Tetragonal WTa5Al2 from first principles

This crystal was built from WMo5Al2 (P-4m2) by replacing Mo by Ta.

r2SCAN: meta-GGA DFT (our DFT code), gave the structure
HSE06: hybrid DFT (our DFT code), relaxed for itself
PET-OMat-S: machine-learned potential, relaxed for itself
HSEsol: hybrid DFT (our DFT code), relaxed for itself

Computing times, on virtual CPUs of a shared AMD EPYC server
Method | k-points | One run
r2SCAN (our DFT code) | 8×8×8 | 88 s on 1 CPU
r2SCAN (GPAW) | 8×8×8 | not given
r2SCAN+D3(BJ) (our DFT code) | 8×8×8 | 62 s on 1 CPU
HSEsol (our DFT code) | 7×7×7 | 76 s on 6 CPUs
HSE06 (our DFT code) | 7×7×7 | 79 s on 6 CPUs
PET-OMat-S | n/a | under 1 s on 1 CPU
One run is the wall time to compute the 8-atom cell from scratch, at fixed geometry with those k-points, plus any analysis of its bands, orbitals and charges, which differs between methods.

HSE06 tends to make a metal's bands too wide and its moments too large, so a GGA is often nearer to measurement. HSEsol tends to make a metal's bands too wide and its moments too large, so a GGA is often nearer to measurement. HSEsol is HSE06's screened hybrid on PBEsol in place of PBE. The density of states is a broadened average over interpolated bands, and can be 20% or more from the value at the Fermi level itself.

The crystal is tetragonal, P-4m2 (No. 115), with a = 5.138 Å, c = 5.149 Å. Its sites are Al 2g (1/2, 0, 0.249); Ta 1d (0, 0, 1/2), 4k (0.249, 1/2, 0.246); W 1a (0, 0, 0).

Formation energy (eV/atom): r2SCAN gives −0.136, HSE06 gives −0.135, PET-OMat-S gives −0.136
Volume per atom (Å³): r2SCAN gives 16.99, HSE06 gives 17.02, PET-OMat-S gives 17.27, HSEsol gives 16.66
Bulk modulus (GPa): PET-OMat-S gives 189
Density of states at E_F (states/eV per atom): r2SCAN gives 1.25, HSE06 gives 1.08, HSEsol gives 1.10

It has no band gap in r2SCAN, and the states at the Fermi level are mainly Ta d. It has none in HSEsol or HSE06 either.

At 0 K, PET-OMat-S finds no imaginary vibration in a supercell of 64 atoms.